Crystal record: Y2Ni2SiTe (R3m)

The starting structure is that of YNiSb (F-43m), with Sb replaced by equal parts of Si and Te in one ordered arrangement.

LDA: plane-wave DFT (Quantum ESPRESSO), gave the structure
PET-OMat-S+D3(BJ): machine-learned potential, relaxed for itself

Computing times, on virtual CPUs of a shared server
Method | k-points | One run
LDA (Quantum ESPRESSO) | 7×7×7 | 61 s on 8 CPUs
PET-OMat-S+D3(BJ) | n/a | under 1 s on 1 CPU
One run is the wall time to compute the 6-atom cell from scratch, at fixed geometry with those k-points, plus any analysis of its bands, orbitals and charges, which differs between methods.

The properties listed below are for a state with no moment on Ni. Spin-orbit coupling is left out of the properties listed below, though the crystal holds Te.

Trigonal, R3m (No. 160, hexagonal axes), with a = 4.288 Å, c = 21.298 Å
Si 3a (0, 0, 0.0004)
Ni 3a (0, 0, 0.8788), 3a (0, 0, 0.3714)
Y 3a (0, 0, 0.2565), 3a (0, 0, 0.7435)
Te 3a (0, 0, 0.4994)

At 0 K, LDA in the program GPAW finds no imaginary vibration at the zone centre.

Property | LDA | PET-OMat-S+D3(BJ)
Band gap (eV) | 0.36 | n/a
Formation energy (eV/atom) | −0.862 | −0.832
Volume per atom (Å³) | 18.84 | 19.30
Bulk modulus (GPa) | n/a | 100
Shear modulus (GPa) | n/a | 55
Debye temperature from elasticity (K) | n/a | 360
Highest TO phonon at Γ (cm⁻¹) | n/a | 286

In LDA the gap is indirect.